Crystal record: Cu8Ag3 (C2/m)

This crystal was derived from Cu8Al3 (C2/m) by replacing Al by Ag.

Structure relaxed by r2SCAN in the program VASP. Relaxed separately: the machine-learned potential SevenNet-0.

Computing times, on virtual CPUs of a shared Intel Xeon server
Method | k-points | One run
r2SCAN (VASP) | 10×10×4 | not given
r2SCAN (GPAW) | 10×10×4 | 10 min on 8 CPUs
TM (VASP) | 10×10×4 | not given
SevenNet-0 | n/a | under 1 s on 1 CPU
One run is the wall time to compute the 11-atom cell from scratch, at fixed geometry with those k-points, plus any analysis of its bands, orbitals and charges, which differs between methods.

The density of states is a broadened average over interpolated bands, and can be 20% or more from the value at the Fermi level itself.

The crystal is monoclinic (C2/m). Its primitive cell in POSCAR format:
Cu8Ag3
1.0
4.226 -1.8365 -0.0657
4.226 1.8365 -0.0657
-2.4891 0 9.3346
Ag Cu
3 8
Direct
0 0 0
0.0915 0.0915 0.641
0.9085 0.9085 0.359
0.1806 0.1806 0.2715
0.8194 0.8194 0.7285
0.2714 0.2714 0.9102
0.7286 0.7286 0.0898
0.357 0.357 0.547
0.643 0.643 0.453
0.4554 0.4554 0.1803
0.5446 0.5446 0.8197

Property | r2SCAN | SevenNet-0
Formation energy (eV/atom) | 0.101 | 0.091
Volume per atom (Å³) | 13.12 | 13.52
Bulk modulus (GPa) | n/a | 118
Density of states within 0.4 eV of E_F (states/eV per atom) | 0.28 | n/a

It has no band gap in r2SCAN. The force field EAM has no result, as it relaxes the crystal to another structure.

At 0 K, SevenNet-0 finds no imaginary vibration in a supercell of 44 atoms. In r2SCAN it is unstable against its elements.